Crystal record: Sn2Ge3Te5 (C2/m)

The starting structure is that of GeTe (Fm-3m), with 2/5 of the Ge replaced by Sn in one ordered arrangement.

The geometry is from PBE (GPAW, 550 eV cutoff) under symmetry constraints. Single-point runs followed with the hybrid HSE06@PBE (GPAW). Values from the machine-learned potential MACE-MPA-0 follow a separate relaxation.

Computing times, on virtual CPUs of a shared server
Method | k-points | One run
PBE (GPAW) | 6×6×6 | 4.3 min on 8 CPUs
HSE06@PBE (GPAW) | 3×3×3 | 5 min on 4 CPUs
MACE-MPA-0 | n/a | under 1 s on 1 CPU
One run is the wall time to compute the 10-atom cell from scratch, at fixed geometry with those k-points, plus any analysis of its bands, orbitals and charges, which differs between methods.

A machine-learned potential finds that this structure, once disturbed, distorts and gains at least 15 meV per atom. Spin-orbit coupling is left out of the properties listed below, though the crystal holds Te.

The crystal is monoclinic (C2/m). Its primitive cell in extended XYZ format, in Å:
10
Lattice="0 -4.3482 0 -7.2424 2.1741 0.0004 -1.9902 2.1741 -9.2764" pbc="T T T"
Ge -5.283 0 -0.902
Ge -3.95 0 -8.374
Ge -4.616 2.174 -4.638
Sn -7.884 0 -6.489
Sn -1.348 0 -2.787
Te -3.428 -2.174 -1.808
Te 0 0 0
Te -5.804 2.174 -7.468
Te -2.78 0 -5.617
Te -6.453 0 -3.659

Sn has 6 Te at 3.10 to 3.17 Å; Ge has 6 Te at 2.99 to 3.08 Å.

Property | Method and value
Band gap (eV) | PBE gives 0.19, HSE06@PBE gives 0.43
Formation energy (eV/atom) | PBE gives −0.149, MACE-MPA-0 gives −0.178
Volume per atom (Å³) | PBE gives 29.21, MACE-MPA-0 gives 29.21
Bulk modulus (GPa) | MACE-MPA-0 gives 43

The PBE gap is so narrow that the bands may be crossed or inverted.

At 0 K, MACE-MPA-0 finds it unstable, with imaginary vibration at the zone centre (down to 54i cm⁻¹).